Relaxed structures: UPO4Cl

Films of UPO4Cl with (001) faces were cut to different thicknesses. Each has the bulk's composition, and bare surfaces. The in-plane lattice was held at the bulk's, and all atoms relaxed.

UPO4Cl (Cmcm), spin-polarized, relaxed in r2SCAN:
{"group": "Cmcm", "cell": {"a": 5.251, "b": 11.662, "c": 7.123}, "sites": [["Cl", "4c", 0, 0.4972, 0.25], ["O", "8f", 0, 0.1044, 0.08], ["O", "8g", 0.2382, 0.262, 0.25], ["P", "4c", 0, 0.1872, 0.25], ["U", "4c", 0, 0.0917, 0.75]]}

The (001) surface of UPO4Cl (Cmcm), 3.5 Å film, spin-polarized, relaxed in PBEsol:
7
Lattice="6.4025 0 0 -2.1212 4.7604 0 0 0 15.4196" pbc="T T F"
O 1.018 0.454 6.531
O 3.35 0.133 7.71
P 1.981 0.883 7.71
O 2.339 2.402 7.71
Cl 5.321 2.371 7.71
U 3.503 4.414 7.71
O 1.018 0.454 8.889

The (001) surface of UPO4Cl (Cmcm), 3.5 Å film, spin-polarized, relaxed in r2SCAN:
7
Lattice="6.3956 -0.0244 0 -2.1371 4.7961 0 0 0 15.4196" pbc="T T F"
O 1.025 0.457 6.532
O 3.332 0.129 7.71
P 1.971 0.878 7.71
Cl -1.068 2.398 7.71
O 2.324 2.392 7.71
U 3.464 4.418 7.71
O 1.025 0.457 8.888

The (001) surface of UPO4Cl (Cmcm), 7.0 Å film, spin-polarized, relaxed in PBEsol:
14
Lattice="6.4025 0 0 -2.1212 4.7604 0 0 0 18.9046" pbc="T T F"
O 0.352 0.157 6.901
O 1.837 2.197 7.048
O 0.741 4.657 7.048
P 1.649 0.735 7.492
U 2.741 4.074 7.702
Cl 4.682 2.086 8.004
O 1.57 0.7 9.054
O 2.711 4.061 9.85
Cl -0.401 2.674 10.9
U 1.54 0.686 11.202
P 2.632 4.026 11.412
O 3.54 0.103 11.857
O 2.444 2.563 11.857
O 3.929 4.603 12.003

The (001) surface of UPO4Cl (Cmcm), 7.0 Å film, spin-polarized, relaxed in r2SCAN:
14
Lattice="6.3956 -0.0244 0 -2.1371 4.7961 0 0 0 18.9046" pbc="T T F"
O 0.325 0.145 6.902
O 1.796 2.174 7.025
O 0.681 4.678 7.025
P 1.616 0.72 7.482
U 2.676 4.067 7.688
Cl 4.664 2.078 8.002
O 1.562 0.696 9.034
O 2.696 4.075 9.871
Cl -0.405 2.694 10.902
U 1.583 0.705 11.216
P 2.642 4.051 11.423
O 3.578 0.094 11.879
O 2.462 2.598 11.879
O 3.934 4.627 12.002
